Relaxed structures: Hg3Se2Te

In Hg3Se2Te, every Hg atom was replaced by Zn or Cd. Each began in the structure of Hg3Se2Te, and the atoms and the lattice relaxed within its symmetry.

Hg3Se2Te (Pmm2), relaxed in LDA (CP2K):
{"group": "Pmm2", "cell": {"a": 4.397, "b": 13.208, "c": 6.196}, "sites": [["Hg", "1a", 0, 0, 0.9953], ["Hg", "1d", 0.5, 0.5, 0.4861], ["Hg", "2g", 0, 0.3427, 0.9856], ["Hg", "2h", 0.5, 0.1681, 0.5245], ["Se", "1b", 0, 0.5, 0.2483], ["Se", "1c", 0.5, 0, 0.7549], ["Se", "2h", 0.5, 0.3398, 0.747], ["Te", "2g", 0, 0.1722, 0.2506]]}

Zn3Se2Te (Pmm2), relaxed in r2SCAN (our DFT code):
{"group": "Pmm2", "cell": {"a": 4.119, "b": 12.362, "c": 5.798}, "sites": [["Se", "1b", 0, 0.5, 0.2496], ["Se", "1c", 0.5, 0, 0.7517], ["Se", "2h", 0.5, 0.3402, 0.7488], ["Te", "2g", 0, 0.1715, 0.25], ["Zn", "1a", 0, 0, 0.9874], ["Zn", "1d", 0.5, 0.5, 0.4896], ["Zn", "2g", 0, 0.3442, 0.988], ["Zn", "2h", 0.5, 0.1694, 0.5242]]}

Zn3Se2Te (Pmm2), relaxed in LDA (CP2K):
{"group": "Pmm2", "cell": {"a": 4.061, "b": 12.191, "c": 5.716}, "sites": [["Se", "1b", 0, 0.5, 0.2498], ["Se", "1c", 0.5, 0, 0.7518], ["Se", "2h", 0.5, 0.3403, 0.7487], ["Te", "2g", 0, 0.1716, 0.2499], ["Zn", "1a", 0, 0, 0.9873], ["Zn", "1d", 0.5, 0.5, 0.4892], ["Zn", "2g", 0, 0.3444, 0.9875], ["Zn", "2h", 0.5, 0.1694, 0.5248]]}

Cd3Se2Te (Pmm2), relaxed in PBEsol (our DFT code):
{"group": "Pmm2", "cell": {"a": 4.403, "b": 13.212, "c": 6.197}, "sites": [["Cd", "1a", 0, 0, 0.9901], ["Cd", "1d", 0.5, 0.5, 0.4887], ["Cd", "2g", 0, 0.3433, 0.9873], ["Cd", "2h", 0.5, 0.1691, 0.5238], ["Se", "1b", 0, 0.5, 0.2501], ["Se", "1c", 0.5, 0, 0.7525], ["Se", "2h", 0.5, 0.34, 0.7484], ["Te", "2g", 0, 0.1716, 0.2499]]}

Cd3Se2Te (Pmm2), relaxed in r2SCAN (our DFT code):
{"group": "Pmm2", "cell": {"a": 4.443, "b": 13.334, "c": 6.252}, "sites": [["Cd", "1a", 0, 0, 0.9898], ["Cd", "1d", 0.5, 0.5, 0.4885], ["Cd", "2g", 0, 0.3435, 0.9872], ["Cd", "2h", 0.5, 0.1692, 0.5241], ["Se", "1b", 0, 0.5, 0.25], ["Se", "1c", 0.5, 0, 0.7523], ["Se", "2h", 0.5, 0.3402, 0.7485], ["Te", "2g", 0, 0.1717, 0.2499]]}

Cd3Se2Te (Pmm2), held on the lattice of Hg3Se2Te, relaxed in PBEsol (our DFT code):
{"group": "Pmm2", "cell": {"a": 4.429, "b": 13.304, "c": 6.242}, "sites": [["Cd", "1a", 0, 0, 0.9897], ["Cd", "1d", 0.5, 0.5, 0.4895], ["Cd", "2g", 0, 0.3433, 0.9879], ["Cd", "2h", 0.5, 0.1691, 0.5232], ["Se", "1b", 0, 0.5, 0.25], ["Se", "1c", 0.5, 0, 0.7521], ["Se", "2h", 0.5, 0.3398, 0.7485], ["Te", "2g", 0, 0.1715, 0.2497]]}

Cd3Se2Te (Pmm2), held on the lattice of Hg3Se2Te, relaxed in r2SCAN (our DFT code):
{"group": "Pmm2", "cell": {"a": 4.468, "b": 13.417, "c": 6.298}, "sites": [["Cd", "1a", 0, 0, 0.9895], ["Cd", "1d", 0.5, 0.5, 0.4892], ["Cd", "2g", 0, 0.3435, 0.9877], ["Cd", "2h", 0.5, 0.1693, 0.5236], ["Se", "1b", 0, 0.5, 0.2499], ["Se", "1c", 0.5, 0, 0.7521], ["Se", "2h", 0.5, 0.3401, 0.7486], ["Te", "2g", 0, 0.1716, 0.2498]]}
